Cr3Co (Pm-3n)

This crystal was modelled from Cr3Rh (Pm-3n) by replacing Rh by Pd, then replacing Pd by Co.

Method
r2SCAN: meta-GGA DFT (VASP), gave the structure
PBEsol: plane-wave DFT (GPAW), relaxed for itself
PET-OMat-S: machine-learned potential, relaxed for itself

Computing times, on virtual CPUs of a shared Intel Xeon server
Method | k-points | One run
r2SCAN (VASP) | 9×9×9 | not given
r2SCAN (GPAW) | 9×9×9 | 4.4 min on 8 CPUs
PBEsol (GPAW) | 9×9×9 | 2.8 min on 6 CPUs
r2SCAN+SOC (VASP) | 9×9×9 | not given
rSCAN (VASP) | 9×9×9 | not given
MS-PBEl (VASP) | 9×9×9 | not given
RPA@PBEsol (VASP) | n/a | not given
PET-OMat-S | n/a | under 1 s on 1 CPU
PBEsol+DMFT (w2dynamics) | 14×14×14 | not given
One run is the wall time to compute the 8-atom cell from scratch, at fixed geometry with those k-points, plus any analysis of its bands, orbitals and charges, which differs between methods. The RPA's time for a cell covers about twenty starts of its program, on the primitive cell and several k-meshes, which count as one run. DMFT's k-points and times are for primitive cells, which can have fewer atoms, and one run covers its bands and all the iterations of its loop.

r2SCAN tends to overstate a metal's moments. The density of states is a broadened average over interpolated bands, and can be 20% or more from the value at the Fermi level itself. Bulk Cr3Co was computed with parallel spins. At its relaxed geometry under PBEsol, the lower of two antiparallel starts ends about 25 meV per magnetic atom higher, and no other order was tried. That test may not hold for r2SCAN, which finds much larger moments.

Properties
Property | Method and value
Formation energy (eV/atom) | r2SCAN gives 0.292, PET-OMat-S gives 0.059
Spin moment per atom (μB) | r2SCAN gives 0.65, PBEsol gives 0.35
Volume per atom (Å³) | r2SCAN gives 11.08, PBEsol gives 10.96, PET-OMat-S gives 11.24
Bulk modulus (GPa) | PET-OMat-S gives 223
Density of states at E_F (states/eV per atom) | r2SCAN gives 0.87, PBEsol gives 1.36

It has no band gap in r2SCAN, and the states at the Fermi level are mainly Cr d and Co d. LDA in the program Quantum ESPRESSO disagrees on the spin moment per atom, giving 0.00 μB. Dynamical mean-field theory (PBEsol+DMFT in w2dynamics; U = 7.3 eV and J = 0.88 eV on Co d; U = 4.5 eV and J = 0.7 eV on Cr d) describes the paramagnet at 600 K. Such results depend on U and J. The paramagnet is a Fermi liquid. It has a mass enhancement of 1.5 and no large unscreened d moment.

Stability
At 0 K, PET-OMat-S finds no imaginary vibration in a supercell of 64 atoms. In r2SCAN it is unstable against its elements. The RPA's numerical error is about 5 meV per atom in a crystal with a clear gap and 15 in one without (40 in a magnetic metal), or at times three times that, so it doesn't resolve smaller differences. Its formation energies count from magnetic elements whose own energies can be 0.1 to 0.2 eV per atom off. In RPA@PBEsol (VASP), at the r2SCAN geometry and so with some strain energy, this crystal's formation energy from the elements is 0.070 eV/atom.

Structure
The crystal is cubic (Pm-3n). Its primitive cell in POSCAR format:
Cr3Co
1.0
4.4593 0 0
0 4.4593 0
0 0 4.4593
Cr Co
6 2
Direct
0.25 0 0.5
0.75 0 0.5
0.5 0.75 0
0.5 0.25 0
0 0.5 0.75
0 0.5 0.25
0 0 0
0.5 0.5 0.5